Relaxed structures: SrRu2GeAs

In SrRu2GeAs, every Sr atom was replaced by Ca, Ba or La. Each began in the structure of SrRu2GeAs, and the atoms and the lattice relaxed within its symmetry.

SrRu2GeAs (I4mm), relaxed in optB86b-vdW (VASP):
{"group": "I4mm", "cell": {"a": 4.264, "c": 10.521}, "sites": [["As", "2a", 0, 0, 0.3634], ["Ge", "2a", 0, 0, 0.6376], ["Ru", "4b", 0, 0.5, 0.2519], ["Sr", "2a", 0, 0, 0.9999]]}

SrRu2GeAs (I4mm), relaxed in vdW-DF3-opt1 (Quantum ESPRESSO):
{"group": "I4mm", "cell": {"a": 4.246, "c": 10.459}, "sites": [["As", "2a", 0, 0, 0.364], ["Ge", "2a", 0, 0, 0.6379], ["Ru", "4b", 0, 0.5, 0.2514], ["Sr", "2a", 0, 0, 0.0001]]}

SrRu2GeAs (I4mm), relaxed in r2SCAN+SOC (our DFT code):
{"group": "I4mm", "cell": {"a": 4.251, "c": 10.64}, "sites": [["As", "2a", 0, 0, 0.3603], ["Ge", "2a", 0, 0, 0.6412], ["Ru", "4b", 0, 0.5, 0.2517], ["Sr", "2a", 0, 0, 0.9998]]}

CaRu2GeAs (I4mm), relaxed in optB86b-vdW (VASP):
{"group": "I4mm", "cell": {"a": 4.23, "c": 10.098}, "sites": [["As", "2a", 0, 0, 0.3685], ["Ca", "2a", 0, 0, 0.0006], ["Ge", "2a", 0, 0, 0.6317], ["Ru", "4b", 0, 0.5, 0.252]]}

CaRu2GeAs (I4mm), relaxed in vdW-DF3-opt1 (Quantum ESPRESSO):
{"group": "I4mm", "cell": {"a": 4.213, "c": 10.043}, "sites": [["As", "2a", 0, 0, 0.3691], ["Ca", "2a", 0, 0, 0.0008], ["Ge", "2a", 0, 0, 0.6321], ["Ru", "4b", 0, 0.5, 0.2514]]}

CaRu2GeAs (I4mm), relaxed in r2SCAN+SOC (our DFT code):
{"group": "I4mm", "cell": {"a": 4.217, "c": 10.11}, "sites": [["As", "2a", 0, 0, 0.3672], ["Ca", "2a", 0, 0, 0.0007], ["Ge", "2a", 0, 0, 0.6333], ["Ru", "4b", 0, 0.5, 0.2518]]}

CaRu2GeAs (I4mm), relaxed in HSE06 (our DFT code):
{"group": "I4mm", "cell": {"a": 4.223, "c": 9.985}, "sites": [["As", "2a", 0, 0, 0.3649], ["Ca", "2a", 0, 0, 0.0009], ["Ge", "2a", 0, 0, 0.6349], ["Ru", "4b", 0, 0.5, 0.252]]}

CaRu2GeAs (I4mm), relaxed in HISS (our DFT code):
{"group": "I4mm", "cell": {"a": 4.221, "c": 9.89}, "sites": [["As", "2a", 0, 0, 0.3636], ["Ca", "2a", 0, 0, 0.0012], ["Ge", "2a", 0, 0, 0.636], ["Ru", "4b", 0, 0.5, 0.252]]}

BaRu2GeAs (I4mm), relaxed in PBEsol (our DFT code):
{"group": "I4mm", "cell": {"a": 4.256, "c": 11.163}, "sites": [["As", "2a", 0, 0, 0.3534], ["Ba", "2a", 0, 0, 0.9988], ["Ge", "2a", 0, 0, 0.6483], ["Ru", "4b", 0, 0.5, 0.2522]]}

BaRu2GeAs (I4mm), relaxed in optB86b-vdW (VASP):
{"group": "I4mm", "cell": {"a": 4.295, "c": 11.217}, "sites": [["As", "2a", 0, 0, 0.3541], ["Ba", "2a", 0, 0, 0.9987], ["Ge", "2a", 0, 0, 0.6476], ["Ru", "4b", 0, 0.5, 0.2522]]}

BaRu2GeAs (I4mm), relaxed in vdW-DF3-opt1 (Quantum ESPRESSO):
{"group": "I4mm", "cell": {"a": 4.278, "c": 11.238}, "sites": [["As", "2a", 0, 0, 0.3535], ["Ba", "2a", 0, 0, 0.999], ["Ge", "2a", 0, 0, 0.6492], ["Ru", "4b", 0, 0.5, 0.2516]]}

BaRu2GeAs (I4mm), relaxed in r2SCAN+SOC (our DFT code):
{"group": "I4mm", "cell": {"a": 4.277, "c": 11.578}, "sites": [["As", "2a", 0, 0, 0.3489], ["Ba", "2a", 0, 0, 0.9985], ["Ge", "2a", 0, 0, 0.6534], ["Ru", "4b", 0, 0.5, 0.252]]}

BaRu2GeAs (I4mm), relaxed in HSE06 (our DFT code):
{"group": "I4mm", "cell": {"a": 4.292, "c": 11.285}, "sites": [["As", "2a", 0, 0, 0.347], ["Ba", "2a", 0, 0, 0.9986], ["Ge", "2a", 0, 0, 0.6546], ["Ru", "4b", 0, 0.5, 0.2523]]}

BaRu2GeAs (I4mm), relaxed in HISS (our DFT code):
{"group": "I4mm", "cell": {"a": 4.294, "c": 11.217}, "sites": [["As", "2a", 0, 0, 0.3445], ["Ba", "2a", 0, 0, 0.9989], ["Ge", "2a", 0, 0, 0.6568], ["Ru", "4b", 0, 0.5, 0.2523]]}

LaRu2GeAs (I4mm), relaxed in PBEsol (our DFT code):
{"group": "I4mm", "cell": {"a": 4.225, "c": 10.206}, "sites": [["As", "2a", 0, 0, 0.3675], ["Ge", "2a", 0, 0, 0.6336], ["La", "2a", 0, 0, 0.9993], ["Ru", "4b", 0, 0.5, 0.2522]]}

LaRu2GeAs (I4mm), relaxed in optB86b-vdW (VASP):
{"group": "I4mm", "cell": {"a": 4.264, "c": 10.277}, "sites": [["As", "2a", 0, 0, 0.3676], ["Ge", "2a", 0, 0, 0.6338], ["La", "2a", 0, 0, 0.9992], ["Ru", "4b", 0, 0.5, 0.2521]]}

LaRu2GeAs (I4mm), relaxed in vdW-DF3-opt1 (Quantum ESPRESSO):
{"group": "I4mm", "cell": {"a": 4.248, "c": 10.237}, "sites": [["As", "2a", 0, 0, 0.368], ["Ge", "2a", 0, 0, 0.6341], ["La", "2a", 0, 0, 0.9997], ["Ru", "4b", 0, 0.5, 0.2515]]}

LaRu2GeAs (I4mm), relaxed in r2SCAN+SOC (our DFT code):
{"group": "I4mm", "cell": {"a": 4.26, "c": 10.318}, "sites": [["As", "2a", 0, 0, 0.3654], ["Ge", "2a", 0, 0, 0.6364], ["La", "2a", 0, 0, 0.9992], ["Ru", "4b", 0, 0.5, 0.2519]]}

LaRu2GeAs (I4mm), relaxed in HSE06 (our DFT code):
{"group": "I4mm", "cell": {"a": 4.249, "c": 10.206}, "sites": [["As", "2a", 0, 0, 0.365], ["Ge", "2a", 0, 0, 0.6364], ["La", "2a", 0, 0, 0.9991], ["Ru", "4b", 0, 0.5, 0.2522]]}

LaRu2GeAs (I4mm), relaxed in HISS (our DFT code):
{"group": "I4mm", "cell": {"a": 4.244, "c": 10.139}, "sites": [["As", "2a", 0, 0, 0.364], ["Ge", "2a", 0, 0, 0.6373], ["La", "2a", 0, 0, 0.9993], ["Ru", "4b", 0, 0.5, 0.2521]]}

CaRu2GeAs (I4mm), held on the lattice of SrRu2GeAs, relaxed in r2SCAN (our DFT code):
{"group": "I4mm", "cell": {"a": 4.252, "c": 10.631}, "sites": [["As", "2a", 0, 0, 0.3622], ["Ca", "2a", 0, 0, 0.0004], ["Ge", "2a", 0, 0, 0.6389], ["Ru", "4b", 0, 0.5, 0.2516]]}

CaRu2GeAs (I4mm), held on the lattice of SrRu2GeAs, relaxed in PBEsol (our DFT code):
{"group": "I4mm", "cell": {"a": 4.227, "c": 10.433}, "sites": [["As", "2a", 0, 0, 0.3649], ["Ca", "2a", 0, 0, 0.0005], ["Ge", "2a", 0, 0, 0.6355], ["Ru", "4b", 0, 0.5, 0.2519]]}

CaRu2GeAs (I4mm), held on the lattice of SrRu2GeAs, relaxed in optB86b-vdW (VASP):
{"group": "I4mm", "cell": {"a": 4.264, "c": 10.521}, "sites": [["As", "2a", 0, 0, 0.3652], ["Ca", "2a", 0, 0, 0.0003], ["Ge", "2a", 0, 0, 0.6354], ["Ru", "4b", 0, 0.5, 0.2519]]}

CaRu2GeAs (I4mm), held on the lattice of SrRu2GeAs, relaxed in vdW-DF3-opt1 (Quantum ESPRESSO):
{"group": "I4mm", "cell": {"a": 4.246, "c": 10.458}, "sites": [["As", "2a", 0, 0, 0.3657], ["Ca", "2a", 0, 0, 0.0007], ["Ge", "2a", 0, 0, 0.6358], ["Ru", "4b", 0, 0.5, 0.2513]]}

CaRu2GeAs (I4mm), held on the lattice of SrRu2GeAs, relaxed in r2SCAN+SOC (our DFT code):
{"group": "I4mm", "cell": {"a": 4.251, "c": 10.639}, "sites": [["As", "2a", 0, 0, 0.3623], ["Ca", "2a", 0, 0, 0.0004], ["Ge", "2a", 0, 0, 0.6388], ["Ru", "4b", 0, 0.5, 0.2516]]}

CaRu2GeAs (I4mm), held on the lattice of SrRu2GeAs, relaxed in HSE06 (our DFT code):
{"group": "I4mm", "cell": {"a": 4.257, "c": 10.484}, "sites": [["As", "2a", 0, 0, 0.3596], ["Ca", "2a", 0, 0, 0.0009], ["Ge", "2a", 0, 0, 0.6406], ["Ru", "4b", 0, 0.5, 0.2518]]}

CaRu2GeAs (I4mm), held on the lattice of SrRu2GeAs, relaxed in HISS (our DFT code):
{"group": "I4mm", "cell": {"a": 4.257, "c": 10.396}, "sites": [["As", "2a", 0, 0, 0.3574], ["Ca", "2a", 0, 0, 0.0014], ["Ge", "2a", 0, 0, 0.6424], ["Ru", "4b", 0, 0.5, 0.2518]]}
